Computed properties of V2CuAl2 (I4/mmm)

V2CuAl2 was built from V2NiAl2 (I4/mmm) by replacing Ni by Cu.

Method
Structure relaxed by r2SCAN in a DFT program. Relaxed separately: the hybrid HSE06.

Computing times, on virtual CPUs of a shared AMD EPYC server
Method | k-points | One run
r2SCAN | 12×12×12 | 42 s on 1 CPU
r2SCAN+rVV10 | 12×12×12 | 33 s on 1 CPU
HSE06 | 10×10×10 | 29 s on 6 CPUs
HSEsol+SOC | 10×10×10 | 88 s on 16 CPUs
One run is the wall time to compute the 5-atom cell from scratch, at fixed geometry with those k-points, plus any analysis of its bands, orbitals and charges, which differs between methods.

The plasma energy is the unscreened one, from the bands' slopes on the Fermi surface, which was sampled on a fine grid of its own, and not on the k-mesh. It is not the plasmon's energy, which is shifted by transitions between bands. Among metals that have been measured, Drude fits to optical data mostly come within 10% of such values for simple and noble metals. They are up to about 40% lower for transition metals and their compounds, and lower still for strongly correlated ones. The mean over directions is a root mean square, and can be far from the value in any one direction: here the values in the basal plane and along c differ by a factor of up to 2.5. The resistivity is only the part that phonons cause in a perfect, ordered crystal, by the Boltzmann equation with harmonic phonons and no thermal expansion. In tests, half of 74 compounds measured 1.1 to 2 times r2SCAN's value, or 1.2 to 2.1 times PBEsol's, in part from their defects. A quarter measured more, carbides often several times as much, and a few about a third less than was computed. The mean over directions is the inverse of the mean conductivity, and is near a polycrystal's value. HSE06 tends to make a metal's bands too wide and its moments too large, so a GGA is often nearer to measurement.

Properties
Formation energy (eV/atom): r2SCAN gives −0.249, HSE06 gives −0.284
Volume per atom (Å³): r2SCAN gives 13.63, HSE06 gives 13.67
Resistivity from phonons at 300 K (mean over directions), in μΩ cm: r2SCAN gives 15.1
Drude plasma energy (mean over directions), in eV: r2SCAN gives 4.19

It has no band gap in r2SCAN, and the states at the Fermi level are mainly V d. It has none in HSE06 or HSEsol+SOC either.

Stability
At 0 K, r2SCAN finds no imaginary vibration in a supercell of 320 atoms.

Structure
Tetragonal, I4/mmm (No. 139), with a = 3.096 Å, c = 14.221 Å
Al 4e (0, 0, 0.3993)
V 4e (0, 0, 0.2109)
Cu 2a (0, 0, 0)